Computed properties of Mo3V2 (P4/mmm)

This crystal was derived from W3Cr2 (P4/mmm) by replacing W by Mo, then replacing Cr by V.

Method
The geometry is from PBEsol (Quantum ESPRESSO, 50 Ry cutoff) under symmetry constraints. Values from the machine-learned potential SevenNet-l3i5 and r2SCAN (VASP) follow a separate relaxation.

Computing times, on virtual CPUs of a shared Intel Xeon server
Method | k-points | One run
PBEsol (Quantum ESPRESSO) | 10×10×2 | 3.6 min on 8 CPUs
r2SCAN (VASP) | 10×10×2 | not given
SevenNet-l3i5 | n/a | under 1 s on 1 CPU
One run is the wall time to compute the 10-atom cell from scratch, at fixed geometry with those k-points, plus any analysis of its bands, orbitals and charges, which differs between methods.

The density of states is a broadened average over interpolated bands, and can be 20% or more from the value at the Fermi level itself.

Structure
The crystal is tetragonal (P4/mmm). Its primitive cell in extended XYZ format, in Å:
10
Lattice="0 2.1613 -2.1613 0 2.1613 2.1613 15.2653 0 0" pbc="T T T"
V 1.511 2.161 0
V 13.755 2.161 0
V 4.532 2.161 0
V 10.733 2.161 0
Mo 0 0 0
Mo 7.633 2.161 0
Mo 3.03 0 0
Mo 12.236 0 0
Mo 6.054 0 0
Mo 9.211 0 0

Properties
Property | Method and value
Formation energy (eV/atom) | PBEsol gives −0.118, SevenNet-l3i5 gives −0.106, r2SCAN gives −0.123
Volume per atom (Å³) | PBEsol gives 14.26, SevenNet-l3i5 gives 14.87, r2SCAN gives 14.64
Bulk modulus (GPa) | SevenNet-l3i5 gives 252
Density of states at E_F (states/eV per atom) | PBEsol gives 0.64, r2SCAN gives 0.62

It has no band gap in PBEsol, and the states at the Fermi level are mainly Mo d and V d.

Stability
At 0 K, SevenNet-l3i5 finds no imaginary vibration in a supercell of 40 atoms.